Relaxed structures from a DFT study of Ta on Cd's site in CdS (P63mc)

They can include metastable forms and reference structures, such as a clean host or a free molecule. Learned potentials proposed many of the starting structures, and made any amorphous part.

A periodic cell (Cd23S24Ta, charge +3), relaxed in r2SCAN+rVV10:
48
Lattice="8.2872 0 -6.7361 -4.1436 7.1769 -6.7361 4.1436 7.1769 6.7361" pbc="T T T"
Cd 1.98 8.308 -10.092
S 4.126 4.778 -7.585
S 2.068 8.372 -7.595
S 6.206 8.382 -7.595
Cd 4.042 2.452 -6.686
Cd 2.065 5.985 -6.717
Cd 6.091 6.037 -6.712
Cd 0.097 9.639 -6.71
Cd 4.136 9.569 -6.721
Cd 8.282 9.557 -6.716
Cd 6.214 13.03 -6.72
S 8.296 2.387 -4.448
S 4.148 2.42 -4.174
S -2.085 5.972 -4.17
S 2.07 6.007 -4.183
S 6.21 5.986 -4.221
S 0.015 9.58 -4.218
S 4.151 9.578 -4.206
S 8.279 9.559 -4.182
S 6.228 13.159 -4.225
Cd 0.021 4.775 -3.506
Cd 4.137 4.826 -3.374
Cd 8.273 4.896 -3.362
Cd -1.943 8.323 -3.352
Cd 2.096 8.396 -3.365
Cd 6.201 8.379 -3.367
Cd 8.267 11.94 -3.373
Cd 0.044 11.954 -3.367
Cd 4.166 11.952 -3.366
S 4.142 4.791 -0.851
S 8.274 4.777 -0.864
S 1.875 1.296 -0.764
S -0.006 4.568 -0.768
S 2.045 8.353 -0.832
S 6.233 8.353 -0.835
S 10.532 8.479 -0.759
S -0.002 11.948 -0.844
S 4.144 11.985 -0.834
Cd 4.142 9.566 -0.063
Ta -0.006 2.393 -0.016
Cd 6.213 5.975 0.017
Cd 2.175 6.025 0.056
Cd 2.059 13.031 0.055
S 4.148 9.564 2.504
S 2.094 5.961 2.565
S 6.24 5.972 2.552
Cd 2.074 8.382 3.227
Cd 6.213 8.363 3.227

A periodic cell (Cd23S24Ta, charge +1, atomic moments summing to 1.3 μB), relaxed in r2SCAN+rVV10:
48
Lattice="8.2872 0 -6.7361 -4.1436 7.1769 -6.7361 4.1436 7.1769 6.7361" pbc="T T T"
S 4.129 4.773 -7.575
S 2.069 8.37 -7.593
S 6.203 8.37 -7.598
Cd 6.176 5.99 -6.752
Cd 4.118 2.4 -6.715
Cd 2.065 5.981 -6.732
Cd 4.138 9.564 -6.726
Cd 8.277 9.555 -6.733
Cd 6.207 13.12 -6.749
S 8.289 2.398 -4.347
S 4.151 2.402 -4.182
S -2.07 5.983 -4.18
S 2.073 5.992 -4.194
S 6.217 5.986 -4.224
S 0.006 9.576 -4.214
S 4.149 9.577 -4.197
S 8.291 9.563 -4.194
S 6.224 13.162 -4.222
Cd 6.215 1.185 -3.384
Cd 0.013 4.784 -3.399
Cd 4.149 4.804 -3.373
Cd 8.282 4.811 -3.387
Cd -2.05 8.378 -3.388
Cd 2.078 8.383 -3.369
Cd 6.215 8.373 -3.371
Cd 0.024 11.958 -3.365
Cd 4.159 11.967 -3.369
Cd 8.281 11.956 -3.375
S 8.281 4.775 -0.86
S 1.975 1.244 -0.795
S -0.003 4.676 -0.799
S 4.141 4.783 -0.839
S 2.056 8.35 -0.831
S 6.227 8.36 -0.833
S 10.439 8.422 -0.802
S -0.002 11.951 -0.831
S 4.13 11.976 -0.831
Ta -0.009 2.388 -0.038
Cd 4.167 2.403 -0.005
Cd 2.098 5.981 0.025
Cd 6.214 5.971 0.007
Cd 4.139 9.564 -0.033
Cd 2.058 13.126 0.025
S 6.228 5.987 2.544
S 4.152 9.573 2.517
S 2.085 5.978 2.555
Cd 2.081 8.382 3.331
Cd 6.22 8.376 3.339

A periodic cell (Cd23S24Ta, charge +2, atomic moments summing to 0.7 μB), relaxed in r2SCAN+rVV10:
48
Lattice="8.2872 0 -6.7361 -4.1436 7.1769 -6.7361 4.1436 7.1769 6.7361" pbc="T T T"
Cd 2.041 8.333 -10.109
S 4.122 4.777 -7.577
S 2.065 8.375 -7.592
S 6.195 8.37 -7.6
Cd 4.09 2.427 -6.69
Cd 2.06 5.986 -6.724
Cd 6.137 6.004 -6.729
Cd 4.133 9.573 -6.727
Cd 8.269 9.553 -6.724
Cd 6.213 13.081 -6.733
S 8.285 2.393 -4.414
S 4.152 2.408 -4.164
S -2.073 5.971 -4.171
S 2.071 6 -4.19
S 6.216 5.984 -4.218
S 0.011 9.582 -4.221
S 4.152 9.578 -4.203
S 8.286 9.56 -4.189
S 6.227 13.158 -4.226
Cd 0.027 4.772 -3.444
Cd 4.143 4.817 -3.374
Cd 8.286 4.848 -3.382
Cd -1.989 8.347 -3.375
Cd 2.088 8.391 -3.371
Cd 6.21 8.375 -3.369
Cd 8.274 11.946 -3.37
Cd 0.036 11.958 -3.368
Cd 4.165 11.959 -3.367
S 8.278 4.788 -0.864
S 1.922 1.262 -0.751
S -0.027 4.602 -0.783
S 4.144 4.792 -0.846
S 2.041 8.347 -0.835
S 6.233 8.363 -0.834
S 10.502 8.479 -0.791
S -0.008 11.948 -0.841
S 4.134 11.976 -0.833
Cd 4.138 9.56 -0.055
Ta 0.003 2.386 -0.026
Cd 4.193 2.434 0.002
Cd 2.136 5.998 0.035
Cd 6.213 5.982 0.016
Cd 2.053 13.075 0.041
S 4.149 9.567 2.508
S 2.091 5.97 2.552
S 6.236 5.985 2.555
Cd 2.081 8.381 3.288
Cd 6.212 8.378 3.283

A periodic cell (Cd47S48Ta, charge +3), relaxed in r2SCAN+rVV10:
96
Lattice="0 0 13.4722 12.4308 7.1769 0 0 14.3539 0" pbc="T T T"
Cd 4.261 2.466 0.033
Cd 2.19 6.045 0.046
Cd 6.217 5.984 0.007
Cd 8.176 9.64 0.045
Cd 2.062 13.018 0.047
Cd 6.206 13.157 0.009
Cd 10.23 13.221 0.035
Cd 12.427 16.739 0.008
Cd 10.36 20.197 0.033
S 0.003 2.39 2.28
S 4.151 2.415 2.53
S 2.089 5.97 2.539
S 6.228 5.987 2.528
S 0.005 9.562 2.529
S 4.147 9.57 2.51
S 8.294 9.591 2.539
S 10.344 13.148 2.531
S 2.057 13.153 2.54
S 6.209 13.163 2.53
S 8.293 16.746 2.507
S 10.381 20.325 2.529
Cd 4.181 4.806 3.405
Cd 10.247 8.302 3.404
Cd 2.083 8.396 3.377
Cd 6.198 8.372 3.377
Cd 0.001 11.925 3.405
Cd 4.16 11.944 3.378
Cd 8.257 11.983 3.406
Cd 12.429 12.096 3.401
Cd 2.203 15.486 3.406
Cd 6.244 15.548 3.374
Cd 10.357 15.57 3.375
Cd 8.278 19.122 3.373
S 2.067 1.203 5.898
S 0.003 4.773 5.894
S 4.146 4.784 5.921
S 2.076 8.37 5.898
S 6.22 8.377 5.898
S 10.372 8.378 5.896
S 0.001 11.963 5.922
S 4.142 11.961 5.899
S 8.292 11.963 5.923
S 10.361 15.544 5.896
S 6.215 15.553 5.895
S 8.295 19.14 5.895
Cd 0.004 2.392 6.713
Cd 2.083 5.992 6.72
Cd 6.227 5.985 6.715
Cd 0.002 9.56 6.715
Cd 4.146 9.568 6.723
Cd 8.276 9.572 6.721
Cd 2.079 13.144 6.722
Cd 6.21 13.162 6.717
Cd 10.355 13.167 6.727
Cd 4.163 16.75 6.727
Cd 8.29 16.746 6.715
Cd 10.357 20.321 6.726
S 6.23 5.987 9.249
S 0.005 9.557 9.249
S 6.21 13.163 9.25
S 0.007 2.391 9.27
S 2.085 5.987 9.277
S 4.149 9.568 9.261
S 8.284 9.572 9.277
S 2.078 13.146 9.278
S 10.361 13.158 9.282
S 4.156 16.749 9.282
S 8.293 16.744 9.253
S 10.363 20.327 9.281
Cd 0.012 4.802 9.95
Cd 10.346 8.366 9.944
Cd 2.093 15.535 9.946
Cd 4.174 4.8 10.045
Cd 0.004 11.931 10.046
Cd 8.267 11.976 10.045
Cd 2.079 8.392 10.072
Cd 6.203 8.366 10.072
Cd 4.164 11.949 10.072
Cd 6.239 15.543 10.067
Cd 10.361 15.566 10.064
Cd 8.277 19.125 10.064
S 4.139 4.786 12.592
S 8.281 4.8 12.61
S 2.054 8.365 12.617
S 6.231 8.366 12.616
S -0.001 11.961 12.593
S 4.139 11.977 12.616
S 8.282 11.958 12.592
S 6.201 15.536 12.613
S 10.372 15.54 12.61
S 1.885 1.3 12.709
S 10.548 8.482 12.705
S 12.429 11.746 12.708
Ta 0.003 2.394 13.454
Cd 4.142 9.567 13.457
Cd 8.286 16.745 13.453

A periodic cell (Cd47S48Ta, charge +1, atomic moments summing to 1.3 μB), relaxed in r2SCAN+rVV10:
96
Lattice="0 0 13.4722 12.4308 7.1769 0 0 14.3539 0" pbc="T T T"
Cd 4.165 2.407 0.002
Cd 2.095 5.986 0.012
Cd 8.264 9.583 0.012
Cd 2.057 13.126 0.013
Cd 6.209 13.149 -0.001
Cd 10.322 13.164 -0.001
Cd 12.425 16.742 -0.001
Cd 10.359 20.301 0
S 0.004 2.396 2.372
S 4.145 2.4 2.528
S 2.079 5.976 2.536
S 6.221 5.984 2.53
S 0.003 9.567 2.531
S 4.147 9.571 2.525
S 8.296 9.575 2.535
S 2.066 13.161 2.537
S 6.214 13.159 2.531
S 10.355 13.153 2.527
S 8.29 16.747 2.52
S 10.368 20.335 2.526
Cd 4.159 4.791 3.377
Cd 2.077 8.38 3.368
Cd 6.213 8.374 3.367
Cd 10.351 8.362 3.354
Cd 0 11.951 3.376
Cd 4.147 11.959 3.369
Cd 8.279 11.969 3.376
Cd 12.429 11.985 3.355
Cd 2.092 15.547 3.355
Cd 6.223 15.55 3.364
Cd 10.359 15.554 3.363
Cd 8.289 19.136 3.363
S 2.062 1.206 5.881
S 0 4.773 5.881
S 4.143 4.784 5.908
S 8.293 4.789 5.897
S 2.074 8.371 5.901
S 6.218 8.377 5.901
S 10.374 8.381 5.88
S 0 11.965 5.908
S 4.139 11.964 5.902
S 8.29 11.962 5.908
S 10.36 15.545 5.897
S 6.212 15.553 5.897
Cd 0.003 2.395 6.733
Cd 4.142 2.391 6.727
Cd 2.069 5.98 6.724
Cd 6.219 5.983 6.723
Cd 10.36 5.986 6.726
Cd 0 9.567 6.724
Cd 4.144 9.571 6.731
Cd 8.292 9.568 6.722
Cd 2.072 13.165 6.724
Cd 6.214 13.159 6.724
Cd 10.364 13.157 6.727
Cd 8.288 16.747 6.719
S 0.005 2.394 9.276
S 2.071 5.98 9.271
S 6.22 5.983 9.261
S 10.361 5.988 9.272
S 0.004 9.568 9.261
S 4.147 9.57 9.27
S 8.295 9.565 9.269
S 2.075 13.164 9.27
S 6.216 13.157 9.261
S 10.368 13.154 9.273
S 4.143 16.743 9.274
S 8.291 16.746 9.26
Cd 0.007 4.792 10.073
Cd 4.153 4.789 10.079
Cd 2.075 8.378 10.09
Cd 6.215 8.372 10.088
Cd 10.359 8.374 10.071
Cd 0.003 11.956 10.078
Cd 4.149 11.96 10.09
Cd 8.283 11.963 10.077
Cd 2.08 15.547 10.072
Cd 6.225 15.547 10.083
Cd 10.362 15.555 10.082
Cd 8.286 19.135 10.081
S 4.137 4.781 12.621
S 8.287 4.794 12.624
S 2.06 8.357 12.632
S 6.226 8.372 12.631
S 4.128 11.971 12.632
S 8.281 11.953 12.618
S 6.199 15.541 12.626
S 10.361 15.535 12.625
S 12.426 19.135 12.619
S 1.972 1.247 12.676
S 10.457 8.429 12.675
S 12.426 11.847 12.677
Ta 0 2.391 13.429
Cd 6.21 5.979 13.47
Cd 4.139 9.566 13.462
Cd 8.282 16.742 13.457

A periodic cell (Cd47S48Ta, charge +2, atomic moments summing to 0.7 μB), relaxed in r2SCAN+rVV10:
96
Lattice="0 0 13.4722 12.4308 7.1769 0 0 14.3539 0" pbc="T T T"
Cd 4.205 2.432 0.009
Cd 2.136 6.005 0.022
Cd 6.213 5.981 0.003
Cd 8.233 9.605 0.038
Cd 2.057 13.062 0.033
Cd 6.206 13.149 0.007
Cd 10.277 13.184 0.028
Cd 12.42 16.735 0.005
Cd 10.364 20.261 0.016
S 0.016 2.394 2.319
S 4.154 2.407 2.523
S 2.09 5.973 2.529
S 6.229 5.984 2.53
S 0.005 9.558 2.532
S 4.153 9.566 2.52
S 8.307 9.576 2.546
S 2.063 13.15 2.544
S 10.356 13.142 2.541
S 6.215 13.156 2.534
S 8.296 16.743 2.515
S 10.378 20.328 2.525
Cd 0.014 4.849 3.372
Cd 4.174 4.796 3.39
Cd 10.33 8.335 3.37
Cd 2.084 8.385 3.373
Cd 6.214 8.371 3.376
Cd 0.001 11.931 3.394
Cd 4.157 11.947 3.379
Cd 8.271 11.971 3.397
Cd 2.16 15.513 3.378
Cd 6.237 15.546 3.37
Cd 10.36 15.554 3.374
Cd 8.287 19.125 3.369
S 2.065 1.202 5.886
S 0.006 4.768 5.884
S 4.148 4.779 5.915
S 2.079 8.366 5.9
S 6.222 8.374 5.903
S 10.377 8.376 5.885
S 0.005 11.96 5.918
S 4.143 11.961 5.907
S 8.295 11.959 5.922
S 10.364 15.54 5.903
S 6.215 15.55 5.899
S 8.297 19.136 5.897
Cd 0.004 2.391 6.725
Cd 2.079 5.981 6.722
Cd 6.227 5.981 6.72
Cd 0.005 9.56 6.722
Cd 4.148 9.566 6.731
Cd 8.29 9.565 6.724
Cd 2.078 13.154 6.729
Cd 6.217 13.158 6.724
Cd 10.366 13.156 6.733
Cd 4.153 16.743 6.731
Cd 8.292 16.743 6.721
Cd 10.361 20.329 6.725
S 0.011 2.39 9.275
S 2.082 5.98 9.273
S 6.231 5.984 9.257
S 0.008 9.558 9.258
S 4.151 9.567 9.27
S 8.296 9.565 9.274
S 10.375 13.147 9.284
S 2.08 13.159 9.284
S 6.218 13.156 9.261
S 4.149 16.741 9.285
S 8.295 16.741 9.261
S 10.366 20.33 9.273
Cd 0.021 4.79 10.028
Cd 10.358 8.363 10.017
Cd 2.085 15.544 10.022
Cd 4.169 4.794 10.059
Cd 2.08 8.382 10.083
Cd 6.215 8.37 10.084
Cd 0.005 11.94 10.063
Cd 4.16 11.952 10.087
Cd 8.282 11.965 10.068
Cd 6.235 15.541 10.08
Cd 10.364 15.554 10.077
Cd 8.286 19.126 10.074
S 4.136 4.781 12.604
S 8.289 4.804 12.619
S 2.053 8.354 12.626
S 6.237 8.368 12.627
S 4.133 11.964 12.63
S 8.278 11.951 12.613
S 6.202 15.538 12.624
S 10.362 15.532 12.622
S 12.422 19.131 12.607
S 1.934 1.245 12.727
S 10.511 8.48 12.666
S 12.392 11.788 12.696
Ta 0.013 2.387 13.439
Cd 4.144 9.557 13.461
Cd 8.286 16.747 13.456

A periodic cell (Cd23S24Ta, charge +3), relaxed in HSE06:
48
Lattice="8.2872 0 -6.7361 -4.1436 7.1769 -6.7361 4.1436 7.1769 6.7361" pbc="T T T"
Cd 1.974 8.301 -10.093
S 4.128 4.782 -7.583
S 2.07 8.373 -7.601
S 6.205 8.379 -7.6
Ta 8.277 2.385 -6.749
Cd 4.037 2.461 -6.684
Cd 2.065 5.987 -6.718
Cd 6.087 6.041 -6.713
Cd 0.106 9.64 -6.709
Cd 4.137 9.569 -6.721
Cd 8.278 9.558 -6.716
Cd 6.214 13.022 -6.716
S 8.295 2.391 -4.464
S 4.149 2.416 -4.175
S -2.082 5.972 -4.171
S 2.07 6.003 -4.183
S 6.209 5.984 -4.225
S 0.011 9.581 -4.219
S 4.151 9.575 -4.205
S 8.281 9.559 -4.18
S 6.228 13.157 -4.225
Cd 0.021 4.775 -3.514
Cd 4.138 4.823 -3.372
Cd 8.271 4.907 -3.361
Cd -1.94 8.322 -3.353
Cd 2.093 8.395 -3.363
Cd 6.202 8.377 -3.366
Cd 8.268 11.941 -3.371
Cd 0.042 11.955 -3.364
Cd 4.164 11.95 -3.364
S 8.278 4.777 -0.868
S 1.865 1.306 -0.76
S -0.003 4.55 -0.759
S 4.142 4.788 -0.848
S 2.042 8.352 -0.828
S 6.238 8.353 -0.83
S 10.545 8.486 -0.757
S -0.002 11.949 -0.841
S 4.14 11.988 -0.828
Cd 4.141 9.565 -0.067
Cd 6.217 5.974 0.017
Cd 2.184 6.029 0.058
Cd 2.055 13.024 0.058
S 4.147 9.567 2.503
S 2.092 5.964 2.566
S 6.238 5.977 2.553
Cd 2.076 8.383 3.219
Cd 6.211 8.366 3.218

A periodic cell (Cd23S24Ta, charge +2, net moment 1 μB), relaxed in HSE06:
48
Lattice="8.2872 0 -6.7361 -4.1436 7.1769 -6.7361 4.1436 7.1769 6.7361" pbc="T T T"
Cd 2.043 8.33 -10.113
S 4.124 4.777 -7.574
S 2.066 8.375 -7.599
S 6.195 8.372 -7.601
Cd 4.083 2.432 -6.687
Cd 2.062 5.987 -6.726
Cd 6.131 6.012 -6.727
Cd 4.133 9.574 -6.726
Cd 8.268 9.553 -6.726
Cd 6.214 13.08 -6.731
S 8.296 2.392 -4.397
S 4.152 2.404 -4.165
S -2.073 5.972 -4.172
S 2.072 5.997 -4.19
S 6.218 5.983 -4.218
S 0.011 9.582 -4.223
S 4.151 9.576 -4.202
S 8.288 9.559 -4.19
S 6.227 13.156 -4.224
Cd 0.024 4.775 -3.451
Cd 4.145 4.815 -3.374
Cd 8.287 4.85 -3.381
Cd -1.982 8.345 -3.37
Cd 2.086 8.389 -3.371
Cd 6.212 8.375 -3.367
Cd 8.276 11.944 -3.368
Cd 0.031 11.959 -3.368
Cd 4.161 11.958 -3.365
S 8.283 4.787 -0.866
S -0.04 4.617 -0.792
S 4.141 4.792 -0.843
S 2.04 8.347 -0.833
S 6.235 8.363 -0.828
S 10.485 8.481 -0.804
S -0.01 11.948 -0.839
S 4.134 11.977 -0.829
S 1.937 1.248 -0.743
Cd 4.137 9.56 -0.053
Ta 0.002 2.386 -0.027
Cd 4.201 2.436 0.001
Cd 2.134 6.001 0.033
Cd 6.216 5.98 0.014
Cd 2.053 13.064 0.044
S 2.089 5.973 2.549
S 4.151 9.569 2.508
S 6.233 5.988 2.554
Cd 2.081 8.382 3.281
Cd 6.211 8.377 3.283

A periodic cell (Cd23S24Ta, charge +1, net moment 2 μB), relaxed in HSE06:
48
Lattice="8.2872 0 -6.7361 -4.1436 7.1769 -6.7361 4.1436 7.1769 6.7361" pbc="T T T"
S 4.129 4.773 -7.575
S 2.069 8.37 -7.593
S 6.203 8.37 -7.598
Cd 6.176 5.99 -6.752
Cd 4.118 2.4 -6.715
Cd 2.065 5.981 -6.732
Cd 4.138 9.564 -6.726
Cd 8.277 9.555 -6.733
Cd 6.207 13.12 -6.749
S 8.289 2.398 -4.347
S 4.151 2.402 -4.182
S -2.07 5.983 -4.18
S 2.073 5.992 -4.194
S 6.217 5.986 -4.224
S 0.006 9.576 -4.214
S 4.149 9.577 -4.197
S 8.291 9.563 -4.194
S 6.224 13.162 -4.222
Cd 6.215 1.185 -3.384
Cd 0.013 4.784 -3.399
Cd 4.149 4.804 -3.373
Cd 8.282 4.811 -3.387
Cd -2.05 8.378 -3.388
Cd 2.078 8.383 -3.369
Cd 6.215 8.373 -3.371
Cd 0.024 11.958 -3.365
Cd 4.159 11.967 -3.369
Cd 8.281 11.956 -3.375
S 8.281 4.775 -0.86
S 1.975 1.244 -0.795
S -0.003 4.676 -0.799
S 4.141 4.783 -0.839
S 2.056 8.35 -0.831
S 6.227 8.36 -0.833
S 10.439 8.422 -0.802
S -0.002 11.951 -0.831
S 4.13 11.976 -0.831
Ta -0.009 2.388 -0.038
Cd 4.167 2.403 -0.005
Cd 2.098 5.981 0.025
Cd 6.214 5.971 0.007
Cd 4.139 9.564 -0.033
Cd 2.058 13.126 0.025
S 6.228 5.987 2.544
S 4.152 9.573 2.517
S 2.085 5.978 2.555
Cd 2.081 8.382 3.331
Cd 6.22 8.376 3.339

A periodic cell (Cd23S24Ta, charge +3), relaxed in DD-RSH-CAM:
48
Lattice="8.2872 0 -6.7361 -4.1436 7.1769 -6.7361 4.1436 7.1769 6.7361" pbc="T T T"
Cd 1.974 8.299 -10.094
S 4.128 4.782 -7.582
S 2.072 8.373 -7.6
S 6.205 8.38 -7.6
Cd 4.037 2.462 -6.683
Cd 2.066 5.989 -6.717
Cd 6.089 6.042 -6.715
Cd 0.107 9.639 -6.712
Cd 4.137 9.569 -6.719
Cd 8.276 9.558 -6.715
Cd 6.213 13.021 -6.717
S 8.294 2.389 -4.461
S 4.15 2.417 -4.173
S -2.084 5.973 -4.169
S 2.07 6.004 -4.181
S 6.209 5.984 -4.225
S 0.013 9.582 -4.22
S 4.15 9.575 -4.202
S 8.279 9.558 -4.179
S 6.227 13.155 -4.225
Cd 0.02 4.775 -3.517
Cd 4.138 4.823 -3.372
Cd 8.27 4.907 -3.362
Cd -1.942 8.325 -3.356
Cd 2.091 8.395 -3.362
Cd 6.2 8.376 -3.365
Cd 4.164 11.949 -3.363
Cd 8.268 11.94 -3.37
Cd 0.042 11.955 -3.364
S 8.276 4.775 -0.868
S 1.869 1.303 -0.762
S -0.003 4.556 -0.762
S 4.144 4.789 -0.848
S 2.04 8.351 -0.826
S 6.238 8.352 -0.829
S 10.544 8.484 -0.759
S -0.002 11.949 -0.841
S 4.141 11.989 -0.827
Cd 4.141 9.565 -0.07
Ta -0.006 2.389 -0.016
Cd 6.218 5.973 0.018
Cd 2.184 6.027 0.059
Cd 2.055 13.024 0.059
S 4.148 9.567 2.499
S 2.093 5.963 2.568
S 6.239 5.975 2.555
Cd 2.076 8.383 3.217
Cd 6.21 8.367 3.216

A periodic cell (Cd23S24Ta, charge +2, net moment 1 μB), relaxed in DD-RSH-CAM:
48
Lattice="8.2872 0 -6.7361 -4.1436 7.1769 -6.7361 4.1436 7.1769 6.7361" pbc="T T T"
Cd 2.047 8.333 -10.116
S 4.124 4.776 -7.573
S 2.066 8.376 -7.601
S 6.194 8.372 -7.601
Cd 4.088 2.43 -6.688
Cd 2.063 5.987 -6.726
Cd 6.131 6.012 -6.728
Cd 4.133 9.574 -6.725
Cd 8.267 9.554 -6.726
Cd 6.214 13.086 -6.733
S 8.299 2.392 -4.402
S 4.152 2.404 -4.164
S -2.072 5.973 -4.17
S 2.071 5.997 -4.189
S 6.219 5.982 -4.218
S 0.01 9.581 -4.225
S 4.151 9.576 -4.201
S 8.288 9.559 -4.19
S 6.228 13.157 -4.225
Cd 0.023 4.774 -3.448
Cd 4.145 4.815 -3.375
Cd 8.288 4.847 -3.383
Cd -1.985 8.347 -3.373
Cd 2.085 8.39 -3.37
Cd 6.212 8.374 -3.367
Cd 8.276 11.944 -3.368
Cd 0.031 11.958 -3.369
Cd 4.162 11.959 -3.365
S 8.284 4.787 -0.868
S -0.044 4.616 -0.787
S 4.14 4.791 -0.843
S 2.04 8.346 -0.831
S 6.238 8.363 -0.827
S 10.49 8.483 -0.807
S -0.011 11.949 -0.839
S 4.134 11.978 -0.828
S 1.931 1.245 -0.74
Cd 4.137 9.56 -0.053
Ta 0.002 2.388 -0.028
Cd 4.198 2.434 -0.001
Cd 2.13 5.997 0.032
Cd 6.216 5.979 0.013
Cd 2.052 13.065 0.045
S 2.089 5.973 2.55
S 4.152 9.569 2.509
S 6.233 5.989 2.555
Cd 2.082 8.382 3.281
Cd 6.211 8.377 3.288

A periodic cell (Cd23S24Ta, charge +1, net moment 2 μB), relaxed in DD-RSH-CAM:
48
Lattice="8.2872 0 -6.7361 -4.1436 7.1769 -6.7361 4.1436 7.1769 6.7361" pbc="T T T"
S 4.129 4.773 -7.575
S 2.069 8.37 -7.593
S 6.203 8.37 -7.598
Cd 6.176 5.99 -6.752
Cd 4.118 2.4 -6.715
Cd 2.065 5.981 -6.732
Cd 4.138 9.564 -6.726
Cd 8.277 9.555 -6.733
Cd 6.207 13.12 -6.749
S 8.289 2.398 -4.347
S 4.151 2.402 -4.182
S -2.07 5.983 -4.18
S 2.073 5.992 -4.194
S 6.217 5.986 -4.224
S 0.006 9.576 -4.214
S 4.149 9.577 -4.197
S 8.291 9.563 -4.194
S 6.224 13.162 -4.222
Cd 6.215 1.185 -3.384
Cd 0.013 4.784 -3.399
Cd 4.149 4.804 -3.373
Cd 8.282 4.811 -3.387
Cd -2.05 8.378 -3.388
Cd 2.078 8.383 -3.369
Cd 6.215 8.373 -3.371
Cd 0.024 11.958 -3.365
Cd 4.159 11.967 -3.369
Cd 8.281 11.956 -3.375
S 8.281 4.775 -0.86
S 1.975 1.244 -0.795
S -0.003 4.676 -0.799
S 4.141 4.783 -0.839
S 2.056 8.35 -0.831
S 6.227 8.36 -0.833
S 10.439 8.422 -0.802
S -0.002 11.951 -0.831
S 4.13 11.976 -0.831
Ta -0.009 2.388 -0.038
Cd 4.167 2.403 -0.005
Cd 2.098 5.981 0.025
Cd 6.214 5.971 0.007
Cd 4.139 9.564 -0.033
Cd 2.058 13.126 0.025
S 6.228 5.987 2.544
S 4.152 9.573 2.517
S 2.085 5.978 2.555
Cd 2.081 8.382 3.331
Cd 6.22 8.376 3.339
